Relaxed structures: Al4Si

In Al4Si, every Al atom was replaced by Zn, Ga or Ge. Each began in the structure of Al4Si, and the atoms and the lattice relaxed within its symmetry.

Al4Si (I4/m), relaxed in PBEsol (our DFT code):
{"group": "I4/m", "cell": {"a": 6.268, "c": 3.984}, "sites": [["Al", "8h", 0.1013, 0.7008, 0.5], ["Si", "2a", 0, 0, 0]]}

Al4Si (I4/m), relaxed in BLYP (VASP):
{"group": "I4/m", "cell": {"a": 6.493, "c": 4.067}, "sites": [["Al", "8h", 0.0999, 0.7009, 0.5], ["Si", "2a", 0, 0, 0]]}

Al4Si (I4/m), relaxed in SCAN+rVV10 (VASP):
{"group": "I4/m", "cell": {"a": 6.247, "c": 4.007}, "sites": [["Al", "8h", 0.1007, 0.6998, 0.5], ["Si", "2a", 0, 0, 0]]}

Al4Si (I4/m), relaxed in HSE06 (our DFT code):
{"group": "I4/m", "cell": {"a": 6.366, "c": 3.886}, "sites": [["Al", "8h", 0.0987, 0.701, 0.5], ["Si", "2a", 0, 0, 0]]}

Al4Si (I4/m), relaxed in HISS (our DFT code):
{"group": "I4/m", "cell": {"a": 6.334, "c": 3.868}, "sites": [["Al", "8h", 0.0988, 0.701, 0.5], ["Si", "2a", 0, 0, 0]]}

Al4Si (I4/m), relaxed in LDA (CP2K):
{"group": "I4/m", "cell": {"a": 6.204, "c": 3.939}, "sites": [["Al", "8h", 0.1007, 0.7006, 0.5], ["Si", "2a", 0, 0, 0]]}

Zn4Si (I4/m), unstable to distortion according to a learned potential, relaxed in BLYP (VASP):
{"group": "I4/m", "cell": {"a": 6.471, "c": 4.018}, "sites": [["Si", "2a", 0, 0, 0], ["Zn", "8h", 0.0973, 0.6989, 0.5]]}

Zn4Si (I4/m), unstable to distortion according to a learned potential, relaxed in r2SCAN (our DFT code):
{"group": "I4/m", "cell": {"a": 6.152, "c": 3.849}, "sites": [["Si", "2a", 0, 0, 0], ["Zn", "8h", 0.0983, 0.6996, 0.5]]}

Zn4Si (I4/m), unstable to distortion according to a learned potential, relaxed in HSE06 (our DFT code):
{"group": "I4/m", "cell": {"a": 6.26, "c": 3.884}, "sites": [["Si", "2a", 0, 0, 0], ["Zn", "8h", 0.0974, 0.7001, 0.5]]}

Zn4Si (I4/m), unstable to distortion according to a learned potential, relaxed in HISS (our DFT code):
{"group": "I4/m", "cell": {"a": 6.224, "c": 3.864}, "sites": [["Si", "2a", 0, 0, 0], ["Zn", "8h", 0.0975, 0.7002, 0.5]]}

Zn4Si (I4/m), unstable to distortion according to a learned potential, relaxed in LDA (CP2K):
{"group": "I4/m", "cell": {"a": 6.07, "c": 3.795}, "sites": [["Si", "2a", 0, 0, 0], ["Zn", "8h", 0.0973, 0.6993, 0.5]]}

Ga4Si (I4/m), unstable to distortion according to a learned potential, relaxed in r2SCAN (our DFT code):
{"group": "I4/m", "cell": {"a": 6.811, "c": 3.725}, "sites": [["Ga", "8h", 0.0924, 0.709, 0.5], ["Si", "2a", 0, 0, 0]]}

Ga4Si (I4/m), unstable to distortion according to a learned potential, relaxed in HSE06 (our DFT code):
{"group": "I4/m", "cell": {"a": 6.879, "c": 3.75}, "sites": [["Ga", "8h", 0.0909, 0.7101, 0.5], ["Si", "2a", 0, 0, 0]]}

Ga4Si (I4/m), unstable to distortion according to a learned potential, relaxed in HISS (our DFT code):
{"group": "I4/m", "cell": {"a": 6.832, "c": 3.731}, "sites": [["Ga", "8h", 0.0909, 0.7097, 0.5], ["Si", "2a", 0, 0, 0]]}

Ga4Si (I4/m), unstable to distortion according to a learned potential, relaxed in LDA (CP2K):
{"group": "I4/m", "cell": {"a": 6.771, "c": 3.676}, "sites": [["Ga", "8h", 0.0925, 0.7087, 0.5], ["Si", "2a", 0, 0, 0]]}

Ge4Si (I4/mmm), relaxed in PBEsol (our DFT code):
{"group": "I4/mmm", "cell": {"a": 7.237, "c": 3.464}, "sites": [["Ge", "8j", 0, 0.2759, 0.5], ["Si", "2a", 0, 0, 0]]}

Ge4Si (I4/mmm), relaxed in BLYP (VASP):
{"group": "I4/mmm", "cell": {"a": 7.841, "c": 3.655}, "sites": [["Ge", "8j", 0, 0.2562, 0.5], ["Si", "2a", 0, 0, 0]]}

Ge4Si (I4/mmm), relaxed in r2SCAN (our DFT code):
{"group": "I4/mmm", "cell": {"a": 7.329, "c": 3.499}, "sites": [["Ge", "8j", 0, 0.2683, 0.5], ["Si", "2a", 0, 0, 0]]}

Ge4Si (I4/mmm), relaxed in SCAN+rVV10 (VASP):
{"group": "I4/mmm", "cell": {"a": 7.2, "c": 3.466}, "sites": [["Ge", "8j", 0, 0.2758, 0.5], ["Si", "2a", 0, 0, 0]]}

Ge4Si (I4/mmm), relaxed in HSE06 (our DFT code):
{"group": "I4/mmm", "cell": {"a": 7.319, "c": 3.488}, "sites": [["Ge", "8j", 0, 0.2701, 0.5], ["Si", "2a", 0, 0, 0]]}

Ge4Si (I4/mmm), relaxed in HISS (our DFT code):
{"group": "I4/mmm", "cell": {"a": 7.305, "c": 3.481}, "sites": [["Ge", "8j", 0, 0.2677, 0.5], ["Si", "2a", 0, 0, 0]]}

Ge4Si (I4/mmm), relaxed in LDA (CP2K):
{"group": "I4/mmm", "cell": {"a": 7.201, "c": 3.446}, "sites": [["Ge", "8j", 0, 0.275, 0.5], ["Si", "2a", 0, 0, 0]]}

Zn4Si (I4/m), held on the lattice of Al4Si, relaxed in PBEsol (our DFT code):
{"group": "I4/m", "cell": {"a": 6.268, "c": 3.984}, "sites": [["Si", "2a", 0, 0, 0], ["Zn", "8h", 0.0991, 0.6986, 0.5]]}

Zn4Si (I4/m), held on the lattice of Al4Si, relaxed in BLYP (VASP):
{"group": "I4/m", "cell": {"a": 6.492, "c": 4.069}, "sites": [["Si", "2a", 0, 0, 0], ["Zn", "8h", 0.0989, 0.6983, 0.5]]}

Zn4Si (I4/m), held on the lattice of Al4Si, relaxed in r2SCAN (our DFT code):
{"group": "I4/m", "cell": {"a": 6.242, "c": 3.954}, "sites": [["Si", "2a", 0, 0, 0], ["Zn", "8h", 0.0992, 0.6986, 0.5]]}

Zn4Si (I4/m), held on the lattice of Al4Si, relaxed in HSE06 (our DFT code):
{"group": "I4/m", "cell": {"a": 6.362, "c": 3.89}, "sites": [["Si", "2a", 0, 0, 0], ["Zn", "8h", 0.0966, 0.7012, 0.5]]}

Zn4Si (I4/m), held on the lattice of Al4Si, relaxed in HISS (our DFT code):
{"group": "I4/m", "cell": {"a": 6.334, "c": 3.868}, "sites": [["Si", "2a", 0, 0, 0], ["Zn", "8h", 0.0965, 0.7016, 0.5]]}

Zn4Si (I4/m), held on the lattice of Al4Si, relaxed in LDA (CP2K):
{"group": "I4/m", "cell": {"a": 6.204, "c": 3.939}, "sites": [["Si", "2a", 0, 0, 0], ["Zn", "8h", 0.0978, 0.6978, 0.5]]}
